Crystal record: Mo6RhPd (Pm-3)

This crystal was derived from V6RhPd (Pm-3) by replacing V by Mo.

Method
r2SCAN: meta-GGA DFT (our DFT code), gave the structure
HSE06: hybrid DFT (our DFT code), relaxed for itself
PBEsol: plane-wave DFT (our DFT code), relaxed for itself
MACE-MPA-0: machine-learned potential, relaxed for itself

Computing times, on virtual CPUs of a shared AMD EPYC server
Method | k-points | One run
r2SCAN (our DFT code) | 8×8×8 | 46 s on 1 CPU
r2SCAN (VASP) | 8×8×8 | not given
PBEsol (our DFT code) | 8×8×8 | 22 s on 1 CPU
r2SCAN (our DFT code, second run) | 8×8×8 | 29 s on 1 CPU
OFR2 (VASP) | 8×8×8 | not given
HSE06 (our DFT code) | 7×7×7 | 28 s on 6 CPUs
MACE-MPA-0 | n/a | under 1 s on 1 CPU
One run is the wall time to compute the 8-atom cell from scratch, at fixed geometry with those k-points, plus any analysis of its bands, orbitals and charges, which differs between methods.

HSE06 tends to make a metal's bands too wide and its moments too large, so a GGA is often nearer to measurement. The density of states is a broadened average over interpolated bands, and can be 20% or more from the value at the Fermi level itself.

Structure
Cubic, Pm-3 (No. 200), with a = 4.964 Å
Mo 6f (0, 1/2, 0.248)
Rh 1a (0, 0, 0)
Pd 1b (1/2, 1/2, 1/2)

Properties
Formation energy (eV/atom): r2SCAN gives 0.067, HSE06 gives 0.097, PBEsol gives 0.028, MACE-MPA-0 gives −0.003
Volume per atom (Å³): r2SCAN gives 15.29, HSE06 gives 15.05, PBEsol gives 15.02, MACE-MPA-0 gives 15.55
Bulk modulus (GPa): r2SCAN gives 269, PBEsol gives 277, MACE-MPA-0 gives 261
Density of states at E_F (states/eV per atom): r2SCAN gives 1.15, HSE06 gives 0.87, PBEsol gives 1.15
Shear modulus (GPa): r2SCAN gives 85, PBEsol gives 90, MACE-MPA-0 gives 77
Debye temperature from elasticity (K): r2SCAN gives 381, PBEsol gives 391, MACE-MPA-0 gives 364
Highest phonon at Γ (cm⁻¹): PBEsol gives 269, MACE-MPA-0 gives 173

It has no band gap in r2SCAN, and the states at the Fermi level are mainly Mo d. It has none in HSE06 either.

Stability
At 0 K, PBEsol finds no imaginary vibration at the zone centre. In r2SCAN it is unstable against its elements.